Crystal record: Fe5Ni3B4 (Pm)

Fe5Ni3B4 was modelled from Ni2B (I4/mcm) by replacing 62.5% of the Ni by Fe in an ordered pattern.

How was it computed?
PBE: plane-wave DFT (our DFT code), gave the structure
SevenNet-l3i5: machine-learned potential, relaxed for itself
r2SCAN: meta-GGA DFT (our DFT code), at the PBE geometry
LDA: plane-wave DFT (VASP), at the PBE geometry

Computing times, on virtual CPUs of a shared Intel Xeon (Granite Rapids) server
Method | k-points | One run
PBE (our DFT code) | 7×6×6 | 2.2 min on 8 CPUs
LDA (VASP) | 7×6×6 | not given
r2SCAN (our DFT code) | 7×6×6 | 3.5 min on 4 CPUs
SevenNet-l3i5 | n/a | 1.3 s on 1 CPU
One run is the wall time to compute the 12-atom cell from scratch, at fixed geometry with those k-points, plus any analysis of its bands, orbitals and charges, which differs between methods.

The density of states is a broadened average over interpolated bands, and can be 20% or more from the value at the Fermi level itself. The spins were started parallel, and another order may lie lower.

Where are the atoms?
Monoclinic, Pm (No. 6), with a = 5.035 Å, b = 4.234 Å, c = 5.049 Å, β = 90.2°
B 2c (0.001, 0.252, 0.999), 2c (0.499, 0.253, 0.502)
Fe 1b (0.669, 1/2, 0.169), 1a (0.164, 0, 0.664), 1b (0.168, 1/2, 1/3), 1a (0.669, 0, 0.830), 1a (0.835, 0, 0.336)
Ni 1b (0.330, 1/2, 0.836), 1a (0.333, 0, 0.165), 1b (0.833, 1/2, 0.666)

What is known of its stability?
At 0 K, SevenNet-l3i5 finds no imaginary vibration at the zone centre. Its PBE energy of mixing from Ni2B and Fe2B in the I4/mcm structure is +43 meV/atom.

What does the calculation predict?
Property | Method and value
Formation energy (eV/atom) | PBE gives −0.263, SevenNet-l3i5 gives −0.288
Spin moment per atom (μB) | PBE gives 0.88, r2SCAN gives 1.07, LDA gives 0.77
Volume per atom (Å³) | PBE gives 8.97, SevenNet-l3i5 gives 8.94
Bulk modulus (GPa) | SevenNet-l3i5 gives 202
Density of states within 0.4 eV of E_F (states/eV per atom) | PBE gives 0.75, r2SCAN gives 0.49, LDA gives 0.90

It has no band gap in PBE, and the states at the Fermi level are mainly Fe d and Ni d.